Relaxed structures: ZrHfCN

One point defect at a time was put into ZrHfCN: C vacancy; N vacancy. The perfect cell has 32 atoms. Its lattice was held, and the atoms relaxed.

A neutral C vacancy in ZrHfCN (P4/mmm), 32-atom cell, relaxed in PBEsol (VASP):
{"group": "I4/mmm", "cell": {"a": 9.162, "c": 9.158}, "sites": [["C", "2b", 0, 0, 0.5], ["C", "4c", 0, 0.5, 0], ["C", "8h", 0.2482, 0.2482, 0], ["Hf", "8i", 0, 0.259, 0], ["Hf", "8j", 0, 0.2492, 0.5], ["N", "16n", 0, 0.2488, 0.2488], ["Zr", "4d", 0, 0.5, 0.25], ["Zr", "4e", 0, 0, 0.258], ["Zr", "8f", 0.25, 0.25, 0.25]]}

A neutral N vacancy in ZrHfCN (P4/mmm), 32-atom cell, relaxed in PBEsol (VASP):
{"group": "I4/mmm", "cell": {"a": 9.162, "c": 9.158}, "sites": [["C", "16n", 0, 0.2492, 0.2509], ["Hf", "4d", 0, 0.5, 0.25], ["Hf", "4e", 0, 0, 0.2382], ["Hf", "8f", 0.25, 0.25, 0.25], ["N", "2a", 0, 0, 0], ["N", "4c", 0, 0.5, 0], ["N", "8h", 0.2497, 0.2497, 0.5], ["Zr", "8i", 0, 0.2524, 0], ["Zr", "8j", 0, 0.258, 0.5]]}
